Crystal record: K2PbMnV2O8 (P-3m1)

K2PbMnV2O8 was derived from K2BaMnV2O8 (P-3m1) by replacing Ba by Pb.

We optimised the atoms and lattice with plane-wave HSE06 in VASP, keeping the symmetry. For comparison we relaxed it with r2SCAN (VASP).

Computing times, on virtual CPUs of a shared Intel Xeon server
Method | k-points | One run
HSE06 (VASP) | 3×3×2 | not given
r2SCAN (VASP) | 5×5×4 | not given
LAK (VASP) | 5×5×4 | not given
DD-RSH-CAM (VASP) | 3×3×2 | not given
PBEsol+DMFT (w2dynamics) | 8×8×4 | 15 min on 8 CPUs
One run is the wall time to compute the 14-atom cell from scratch, at fixed geometry with those k-points, plus any analysis of its bands, orbitals and charges, which differs between methods. One run of DD-RSH-CAM (VASP) leaves out the run for its permittivity. Semilocal runs correct the energies, forces and stresses of HSE06 (VASP) for a coarse k-mesh, and a single run's time leaves them out. DMFT's k-points and times are for primitive cells, which can have fewer atoms, and one run covers its bands and all the iterations of its loop.

A machine-learned potential finds that this structure, once disturbed, distorts and gains at least 35 meV per atom. Spin-orbit coupling is left out of the properties listed below, though the crystal holds Pb. The formation energy's elemental references include antiferromagnetic fcc Mn. The HSE06 k-mesh is coarse, which can put its gap about 0.05 eV off. The spins were started parallel, and another order may lie lower.

The crystal is trigonal (P-3m1). Its primitive cell in POSCAR format:
K2PbMnV2O8
1.0
5.6998 0 0
-2.8499 4.9362 0
0 0 7.2314
O K V Mn Pb
8 2 2 1 1
Direct
0.3333 0.6667 0.0064
0.6667 0.3333 0.9936
0.1693 0.8307 0.6962
0.8307 0.1693 0.3038
0.1693 0.3387 0.6962
0.8307 0.6613 0.3038
0.6613 0.8307 0.6962
0.3387 0.1693 0.3038
0.3333 0.6667 0.349
0.6667 0.3333 0.651
0.3333 0.6667 0.7785
0.6667 0.3333 0.2215
0 0 0.5
0 0 0

Band gap (eV): HSE06 gives 3.99, r2SCAN gives 2.15
Formation energy (eV/atom): HSE06 gives −2.198, r2SCAN gives −2.330
Spin moment per atom (μB): HSE06 gives 0.36, r2SCAN gives 0.36
Volume per atom (Å³): HSE06 gives 14.53, r2SCAN gives 14.30

In HSE06 the valence edge is mainly Mn d. The hybrid DD-RSH-CAM in the program VASP disagrees on the band gap, giving 6.02 eV. Dynamical mean-field theory (PBEsol+DMFT in w2dynamics; U = 6.8 eV and J = 0.76 eV on Mn d; a static U of 8 eV on O p) describes the paramagnet at 600 K. Such results depend on U and J, and a gap is typically 0.6 eV off. The paramagnet is an insulator, whose states are 55% Mn d just below the gap and 1% just above. It has a gap of about 3.0 eV and unscreened d moments of up to 4.8 μB.

At 0 K, the machine-learned potential PET-OMat-S finds it unstable, with imaginary vibration at the zone centre (down to 59i cm⁻¹).